Computed properties of HfTi6N7 (C2/m)

The starting structure is that of TiN (Fm-3m), with 1/7 of the Ti replaced by Hf in one ordered arrangement.

Method
r2SCAN: meta-GGA DFT (VASP), gave the structure
PBE: plane-wave DFT (VASP), relaxed for itself
SevenNet-0: machine-learned potential, relaxed for itself

Computing times, on virtual CPUs of a shared server
Method | k-points | One run
r2SCAN (VASP) | 10×10×4 | not given
r2SCAN (GPAW) | 10×10×4 | 43 min on 8 CPUs
PBE (VASP) | 10×10×4 | not given
SevenNet-0 | n/a | under 1 s on 1 CPU
One run is the wall time to compute the 14-atom cell from scratch, at fixed geometry with those k-points, plus any analysis of its bands, orbitals and charges, which differs between methods.

The density of states is a broadened average over interpolated bands, and can be 20% or more from the value at the Fermi level itself. The k-mesh alone can make changes of about 3% in the density of states, so its trend here is hardly resolved.

Properties
Property | Method and value
Formation energy (eV/atom) | r2SCAN gives −1.972, PBE gives −1.731, SevenNet-0 gives −1.794
Volume per atom (Å³) | r2SCAN gives 9.86, PBE gives 9.94, SevenNet-0 gives 9.94
Bulk modulus (GPa) | SevenNet-0 gives 283
Density of states within 0.4 eV of E_F (states/eV per atom) | r2SCAN gives 0.39, PBE gives 0.41

It has no band gap in r2SCAN, and the states at the Fermi level are mainly Ti d.

Stability
At 0 K, SevenNet-0 finds no imaginary vibration in a supercell of 28 atoms.

Structure
The crystal is monoclinic (C2/m). Its primitive cell in POSCAR format:
HfTi6N7
1.0
0 -3.0295 0
2.4992 -1.5148 6.1345
-7.428 0 -0.0008
N Ti Hf
7 6 1
Direct
0.4264 0.1471 0.7215
0 0 0
0.5736 0.8529 0.2785
0.1441 0.7118 0.5723
0.7156 0.5688 0.8569
0.2844 0.4312 0.1431
0.8559 0.2882 0.4277
0.2802 0.4396 0.6457
0.8559 0.2881 0.9336
0.4264 0.1471 0.2077
0.5736 0.8529 0.7923
0.1441 0.7119 0.0664
0.7198 0.5604 0.3543
0 0 0.5